Crystal record: Tl2AlF6 (C2/m)

This crystal was modelled from In2AlF6 (C2/m) by replacing In by Tl.

Method
GPAW relaxed the cell in PBEsol, with GPAW's PBE PAW data sets, plane waves to 600 eV, Gaussian smearing of 0.1 eV. That geometry also served for mBEEF (VASP). A copy was also relaxed with the machine-learned potential SevenNet-0.

Computing times, on virtual CPUs of a shared Intel Xeon server
Method | k-points | One run
PBEsol (GPAW) | 6×6×7 | 3.8 min on 2 CPUs
mBEEF (VASP) | 6×6×7 | not given
r2SCAN (VASP) | 6×6×7 | not given
SevenNet-0 | n/a | under 1 s on 1 CPU
One run is the wall time to compute the 9-atom cell from scratch, at fixed geometry with those k-points, plus any analysis of its bands, orbitals and charges, which differs between methods.

An atom moved by 1.0 Å as the cell relaxed, so its bonds may not be those that it was built with. The cell's proportions changed by 36% as it relaxed. A machine-learned potential finds that this structure, once disturbed, distorts and gains at least 29 meV per atom. Optical values are for the mean permittivity over polarisations, from direct transitions, broadened by 0.1 eV or more, and lack excitons, local fields and phonons. They have a k-mesh of their own (12×12×14), which can leave them a few per cent off. Free electrons have Gaussian fillings of 0.2 eV here, and an assumed damping of 0.1 eV. In tests on transparent crystals, the index at 589 nm was typically 11% too high in PBEsol and 6% too high in r2SCAN. In tests on known metals, the reflectance of orange or red light was typically 5 points off, but up to 30 in coloured ones such as copper and gold. mBEEF is a meta-GGA that was fitted to molecules, solids and adsorption together.

Structure
data_Tl2AlF6
_symmetry_space_group_name_H-M 'C2/m'
_symmetry_Int_Tables_number 12
_cell_length_a 7.037
_cell_length_b 7.409
_cell_length_c 5.712
_cell_angle_alpha 90
_cell_angle_beta 114.36
_cell_angle_gamma 90
loop_
_atom_site_label
_atom_site_fract_x
_atom_site_fract_y
_atom_site_fract_z
F1 0.7462 0 0.0258
F2 0.1004 0.1695 0.2543
Al1 0 0 0
Tl1 0.6292 0 0.3526

Stability
At 0 K, local-orbital PBEsol in the program SIESTA finds no imaginary vibration at the zone centre, though SevenNet-0 finds it unstable, with imaginary vibration in a supercell of 72 atoms (down to 32i cm⁻¹).

Properties
Formation energy (eV/atom): PBEsol gives −2.473, SevenNet-0 gives −2.521
Volume per atom (Å³): PBEsol gives 15.07, SevenNet-0 gives 16.72
Reflectance at 589 nm (%): PBEsol gives 4.4, mBEEF gives 5.4
Refractive index at 589 nm: PBEsol gives 1.46, mBEEF gives 1.28

It has no band gap in PBEsol, and the states at the Fermi level are mainly Tl s and F p. The hybrid HSE06 in the program VASP has no result, as it failed a test of convergence.